LaYV2O6 (P-3m1)

This crystal was modelled from LaYMn2O6 (P-3m1; itself made from YMnO3 by substitution) by replacing Mn by V.

How was it computed?
The geometry is from PBEsol (420 eV cutoff) under symmetry constraints. Single-point runs followed with r2SCAN. Values from the machine-learned potential SevenNet-l3i5 follow a separate relaxation.

Computing times, on virtual CPUs of a shared Intel Xeon (Granite Rapids) server
Method | k-points | One run
PBEsol | 10×10×3 | 1.7 min on 1 CPU
r2SCAN | 10×10×3 | 2.8 min on 2 CPUs
SevenNet-l3i5 | n/a | under 1 s on 1 CPU
One run is the wall time to compute the 10-atom cell from scratch, at fixed geometry with those k-points, plus any analysis of its bands, orbitals and charges, which differs between methods.

A machine-learned potential finds that this structure, once disturbed, distorts and gains at least 12 meV per atom. The density of states is a broadened average over interpolated bands, and can be 20% or more from the value at the Fermi level itself. PBEsol often misses the gap of magnetic compounds like this one. Bulk LaYV2O6 was computed with parallel spins. At its relaxed geometry under PBEsol, the lower of two antiparallel starts ends within 15 meV per magnetic atom, so the true order is left open.

What does the calculation predict?
Property | PBEsol | SevenNet-l3i5 | r2SCAN
Formation energy (eV/atom) | −2.797 | n/a | n/a
Spin moment per atom (μB) | 0.35 | n/a | 0.40
Volume per atom (Å³) | 12.96 | 14.02 | n/a
Density of states at E_F (states/eV per atom) | 0.45 | n/a | 0.36

It has no band gap in PBEsol, and the states at the Fermi level are mainly V d.

What is known of its stability?
At 0 K, SevenNet-l3i5 finds it unstable, with imaginary vibration at the zone centre (down to 139i cm⁻¹).

Where are the atoms?
data_LaYV2O6
_symmetry_space_group_name_H-M 'P-3m1'
_symmetry_Int_Tables_number 164
_cell_length_a 3.515
_cell_length_b 3.515
_cell_length_c 12.112
_cell_angle_alpha 90
_cell_angle_beta 90
_cell_angle_gamma 120
loop_
_atom_site_label
_atom_site_fract_x
_atom_site_fract_y
_atom_site_fract_z
O1 0.3333 0.6667 0.4029
O2 0.3333 0.6667 0.082
O3 0 0 0.241
V1 0.3333 0.6667 0.242
Y1 0 0 0
La1 0 0 0.5